Relaxed structures: SrFeO3

In SrFeO3, every Sr atom was replaced by Ca, Ba or La. Each began in the structure of SrFeO3, and the atoms and the lattice relaxed within its symmetry.

SrFeO3 (Pm-3m), spin-polarized, relaxed in PBEsol (VASP):
{"group": "Pm-3m", "cell": {"a": 3.795}, "sites": [["Fe", "1b", 0.5, 0.5, 0.5], ["O", "3c", 0, 0.5, 0.5], ["Sr", "1a", 0, 0, 0]]}

CaFeO3 (Pm-3m), spin-polarized, unstable to distortion according to a learned potential, relaxed in PBEsol (VASP):
{"group": "Pm-3m", "cell": {"a": 3.729}, "sites": [["Ca", "1a", 0, 0, 0], ["Fe", "1b", 0.5, 0.5, 0.5], ["O", "3c", 0, 0.5, 0.5]]}

LaFeO3 (Pm-3m), held on the lattice of SrFeO3, spin-polarized, relaxed in PBEsol (VASP):
{"group": "Pm-3m", "cell": {"a": 3.795}, "sites": [["Fe", "1b", 0.5, 0.5, 0.5], ["La", "1a", 0, 0, 0], ["O", "3c", 0, 0.5, 0.5]]}
